Relaxed structures: MoSeTe

Sheets with different numbers of (0001) layers were taken from layered MoSeTe, stacked as in the bulk. Each sheet stands free in vacuum, and its atoms and in-plane lattice relaxed.

MoSeTe (P63mc), relaxed in PBE+D3(BJ) (VASP):
{"group": "P6_3mc", "cell": {"a": 3.386, "c": 13.17}, "sites": [["Mo", "2b", "1/3", "2/3", 0.2566], ["Se", "2b", "1/3", "2/3", 0.8795], ["Te", "2b", "1/3", "2/3", 0.6139]]}

A sheet of MoSeTe (P63mc), 1 layer, relaxed in PBE+D3(BJ) (VASP):
3
Lattice="3.3924 0 0 -1.6962 2.9379 0 0 0 16.4988" pbc="T T F"
Te 1.696 0.979 6.502
Mo 0 1.959 8.376
Se 1.696 0.979 10

A sheet of MoSeTe (P63mc), 2 layers, relaxed in PBE+D3(BJ) (VASP):
6
Lattice="3.3888 0 0 -1.6944 2.9348 0 0 0 23.0839" pbc="T T F"
Te 1.694 0.978 6.487
Mo 0 1.957 8.361
Se 1.694 0.978 9.986
Te 0 1.957 13.101
Mo 1.694 0.978 14.976
Se 0 1.957 16.601

A sheet of MoSeTe (P63mc), 3 layers, relaxed in PBE+D3(BJ) (VASP):
9
Lattice="3.3878 0 0 -1.6939 2.9339 0 0 0 29.6691" pbc="T T F"
Te 1.694 0.978 6.482
Mo 0 1.956 8.356
Se 1.694 0.978 9.981
Te 0 1.956 13.088
Mo 1.694 0.978 14.961
Se 0 1.956 16.585
Te 1.694 0.978 19.691
Mo 0 1.956 21.566
Se 1.694 0.978 23.191

A sheet of MoSeTe (P63mc), 5 layers, relaxed in PBE+D3(BJ) (VASP):
15
Lattice="3.3876 0 0 -1.6938 2.9338 0 0 0 42.8393" pbc="T T F"
Te 1.694 0.978 6.489
Mo 0 1.956 8.365
Se 1.694 0.978 9.99
Te 0 1.956 13.087
Mo 1.694 0.978 14.963
Se 0 1.956 16.585
Te 1.694 0.978 19.676
Mo 0 1.956 21.551
Se 1.694 0.978 23.173
Te 0 1.956 26.266
Mo 1.694 0.978 28.142
Se 0 1.956 29.762
Te 1.694 0.978 32.84
Mo 0 1.956 34.716
Se 1.694 0.978 36.34
